Relaxed structures: Nb3Si2

In Nb3Si2, one Si atom in 12 was replaced by Pb or Bi. All runs used one cell of 30 atoms, in which the atoms and the lattice relaxed.

Nb3Si2 (P4/mbm), relaxed in r2SCAN+SOC:
{"group": "P4/mbm", "cell": {"a": 6.729, "c": 3.508}, "sites": [["Nb", "2a", 0, 0, 0], ["Nb", "4h", 0.1715, 0.6715, 0.5], ["Si", "4g", 0.1273, 0.3727, 0]]}

Nb3Si2 (P4/mbm), relaxed in HISS:
{"group": "P4/mbm", "cell": {"a": 6.674, "c": 3.495}, "sites": [["Nb", "2a", 0, 0, 0], ["Nb", "4h", 0.172, 0.672, 0.5], ["Si", "4g", 0.1275, 0.3725, 0]]}

Pb substituting for Si in Nb3Si2 (P4/mbm), 1 in 12, relaxed in r2SCAN:
{"group": "Amm2", "cell": {"a": 10.595, "b": 9.615, "c": 9.605}, "sites": [["Nb", "2b", 0.5, 0, 0.3267], ["Nb", "2b", 0.5, 0, 0.6705], ["Nb", "4c", 0.1693, 0, 0.3315], ["Nb", "4c", 0.1775, 0, 0.657], ["Nb", "4d", 0, 0.2401, 0.2468], ["Nb", "4e", 0.5, 0.1701, 0.9998], ["Nb", "8f", 0.1732, 0.1788, 0.0096], ["Nb", "8f", 0.3351, 0.2488, 0.7494], ["Pb", "2a", 0, 0, 0.8668], ["Si", "2a", 0, 0, 0.1377], ["Si", "4c", 0.3322, 0, 0.8728], ["Si", "4c", 0.3342, 0, 0.1278], ["Si", "4d", 0, 0.1277, 0.5009], ["Si", "8f", 0.3386, 0.1271, 0.4973]]}

Pb substituting for Si in Nb3Si2 (P4/mbm), 1 in 12, relaxed in PBEsol:
{"group": "Amm2", "cell": {"a": 10.494, "b": 9.574, "c": 9.565}, "sites": [["Nb", "2b", 0.5, 0, 0.3266], ["Nb", "2b", 0.5, 0, 0.6703], ["Nb", "4c", 0.1695, 0, 0.3319], ["Nb", "4c", 0.1772, 0, 0.6563], ["Nb", "4d", 0, 0.2403, 0.2467], ["Nb", "4e", 0.5, 0.1692, 0], ["Nb", "8f", 0.173, 0.1781, 0.01], ["Nb", "8f", 0.3351, 0.2489, 0.7494], ["Pb", "2a", 0, 0, 0.8665], ["Si", "2a", 0, 0, 0.1378], ["Si", "4c", 0.3318, 0, 0.8722], ["Si", "4c", 0.334, 0, 0.1284], ["Si", "4d", 0, 0.1283, 0.5007], ["Si", "8f", 0.3389, 0.1278, 0.4972]]}

Pb substituting for Si in Nb3Si2 (P4/mbm), 1 in 12, relaxed in r2SCAN+SOC:
{"group": "Amm2", "cell": {"a": 10.596, "b": 9.612, "c": 9.602}, "sites": [["Nb", "2b", 0.5, 0, 0.3266], ["Nb", "2b", 0.5, 0, 0.6704], ["Nb", "4c", 0.1693, 0, 0.3314], ["Nb", "4c", 0.1772, 0, 0.6572], ["Nb", "4d", 0, 0.2403, 0.2467], ["Nb", "4e", 0.5, 0.1702, 0], ["Nb", "8f", 0.1732, 0.1786, 0.0094], ["Nb", "8f", 0.3351, 0.2489, 0.7494], ["Pb", "2a", 0, 0, 0.867], ["Si", "2a", 0, 0, 0.1377], ["Si", "4c", 0.3324, 0, 0.8728], ["Si", "4c", 0.3341, 0, 0.1278], ["Si", "4d", 0, 0.1277, 0.5007], ["Si", "8f", 0.3385, 0.1271, 0.4974]]}

Pb substituting for Si in Nb3Si2 (P4/mbm), 1 in 12, relaxed in HISS:
{"group": "Amm2", "cell": {"a": 10.55, "b": 9.537, "c": 9.52}, "sites": [["Nb", "2b", 0.5, 0, 0.327], ["Nb", "2b", 0.5, 0, 0.6707], ["Nb", "4c", 0.1691, 0, 0.3311], ["Nb", "4c", 0.1769, 0, 0.6581], ["Nb", "4d", 0, 0.2405, 0.2467], ["Nb", "4e", 0.5, 0.1707, 0.9992], ["Nb", "8f", 0.1729, 0.1792, 0.0091], ["Nb", "8f", 0.335, 0.2489, 0.7494], ["Pb", "2a", 0, 0, 0.8676], ["Si", "2a", 0, 0, 0.1378], ["Si", "4c", 0.3323, 0, 0.8724], ["Si", "4c", 0.3343, 0, 0.128], ["Si", "4d", 0, 0.1278, 0.5007], ["Si", "8f", 0.3382, 0.1272, 0.4976]]}

Pb substituting for Si in Nb3Si2 (P4/mbm), 1 in 12, relaxed in HSE06:
{"group": "Amm2", "cell": {"a": 10.569, "b": 9.57, "c": 9.554}, "sites": [["Nb", "2b", 0.5, 0, 0.3269], ["Nb", "2b", 0.5, 0, 0.6703], ["Nb", "4c", 0.1691, 0, 0.3315], ["Nb", "4c", 0.1773, 0, 0.6575], ["Nb", "4d", 0, 0.2402, 0.2467], ["Nb", "4e", 0.5, 0.1704, 0.9996], ["Nb", "8f", 0.173, 0.1789, 0.0095], ["Nb", "8f", 0.3351, 0.2488, 0.7492], ["Pb", "2a", 0, 0, 0.8669], ["Si", "2a", 0, 0, 0.138], ["Si", "4c", 0.3325, 0, 0.8722], ["Si", "4c", 0.3341, 0, 0.1283], ["Si", "4d", 0, 0.1281, 0.5009], ["Si", "8f", 0.3383, 0.1275, 0.4974]]}

Bi substituting for Si in Nb3Si2 (P4/mbm), 1 in 12, relaxed in r2SCAN:
{"group": "Amm2", "cell": {"a": 10.641, "b": 9.601, "c": 9.603}, "sites": [["Bi", "2a", 0, 0, 0.8652], ["Nb", "2b", 0.5, 0, 0.3259], ["Nb", "2b", 0.5, 0, 0.6695], ["Nb", "4c", 0.1701, 0, 0.3327], ["Nb", "4c", 0.18, 0, 0.6561], ["Nb", "4d", 0, 0.2399, 0.2463], ["Nb", "4e", 0.5, 0.1699, 0.0001], ["Nb", "8f", 0.1741, 0.1784, 0.0103], ["Nb", "8f", 0.3354, 0.2487, 0.7491], ["Si", "2a", 0, 0, 0.1407], ["Si", "4c", 0.3335, 0, 0.8727], ["Si", "4c", 0.3344, 0, 0.1281], ["Si", "4d", 0, 0.1278, 0.501], ["Si", "8f", 0.3392, 0.1276, 0.4967]]}

Bi substituting for Si in Nb3Si2 (P4/mbm), 1 in 12, relaxed in PBEsol:
{"group": "Amm2", "cell": {"a": 10.536, "b": 9.559, "c": 9.569}, "sites": [["Bi", "2a", 0, 0, 0.8648], ["Nb", "2b", 0.5, 0, 0.326], ["Nb", "2b", 0.5, 0, 0.6694], ["Nb", "4c", 0.1702, 0, 0.3329], ["Nb", "4c", 0.1796, 0, 0.6553], ["Nb", "4d", 0, 0.2402, 0.2463], ["Nb", "4e", 0.5, 0.1688, 0.0001], ["Nb", "8f", 0.1738, 0.1777, 0.0109], ["Nb", "8f", 0.3355, 0.2488, 0.7492], ["Si", "2a", 0, 0, 0.1407], ["Si", "4c", 0.3328, 0, 0.872], ["Si", "4c", 0.3343, 0, 0.1287], ["Si", "4d", 0, 0.1284, 0.5006], ["Si", "8f", 0.3395, 0.1284, 0.4967]]}

Bi substituting for Si in Nb3Si2 (P4/mbm), 1 in 12, relaxed in r2SCAN+SOC:
{"group": "Amm2", "cell": {"a": 10.639, "b": 9.6, "c": 9.605}, "sites": [["Bi", "2a", 0, 0, 0.8652], ["Nb", "2b", 0.5, 0, 0.326], ["Nb", "2b", 0.5, 0, 0.6695], ["Nb", "4c", 0.1702, 0, 0.3327], ["Nb", "4c", 0.1798, 0, 0.656], ["Nb", "4d", 0, 0.2401, 0.2462], ["Nb", "4e", 0.5, 0.1698, 0], ["Nb", "8f", 0.1741, 0.1784, 0.0103], ["Nb", "8f", 0.3354, 0.2487, 0.7492], ["Si", "2a", 0, 0, 0.1409], ["Si", "4c", 0.3334, 0, 0.8727], ["Si", "4c", 0.3344, 0, 0.1281], ["Si", "4d", 0, 0.1278, 0.5008], ["Si", "8f", 0.3392, 0.1276, 0.4968]]}

Bi substituting for Si in Nb3Si2 (P4/mbm), 1 in 12, relaxed in HISS:
{"group": "Amm2", "cell": {"a": 10.595, "b": 9.525, "c": 9.519}, "sites": [["Bi", "2a", 0, 0, 0.866], ["Nb", "2b", 0.5, 0, 0.3264], ["Nb", "2b", 0.5, 0, 0.6696], ["Nb", "4c", 0.1697, 0, 0.3325], ["Nb", "4c", 0.1791, 0, 0.6572], ["Nb", "4d", 0, 0.2403, 0.2463], ["Nb", "4e", 0.5, 0.1705, 0.9997], ["Nb", "8f", 0.1738, 0.1785, 0.0095], ["Nb", "8f", 0.3351, 0.2486, 0.7491], ["Si", "2a", 0, 0, 0.1407], ["Si", "4c", 0.3339, 0, 0.8725], ["Si", "4c", 0.3344, 0, 0.1284], ["Si", "4d", 0, 0.1281, 0.5008], ["Si", "8f", 0.3387, 0.1277, 0.497]]}

Bi substituting for Si in Nb3Si2 (P4/mbm), 1 in 12, relaxed in HSE06:
{"group": "Amm2", "cell": {"a": 10.614, "b": 9.557, "c": 9.553}, "sites": [["Bi", "2a", 0, 0, 0.8653], ["Nb", "2b", 0.5, 0, 0.3262], ["Nb", "2b", 0.5, 0, 0.6693], ["Nb", "4c", 0.1697, 0, 0.3329], ["Nb", "4c", 0.1797, 0, 0.6566], ["Nb", "4d", 0, 0.24, 0.2463], ["Nb", "4e", 0.5, 0.1702, 0.9998], ["Nb", "8f", 0.1739, 0.1783, 0.01], ["Nb", "8f", 0.3353, 0.2486, 0.749], ["Si", "2a", 0, 0, 0.1409], ["Si", "4c", 0.3338, 0, 0.8722], ["Si", "4c", 0.3343, 0, 0.1287], ["Si", "4d", 0, 0.1284, 0.501], ["Si", "8f", 0.3389, 0.1281, 0.4968]]}
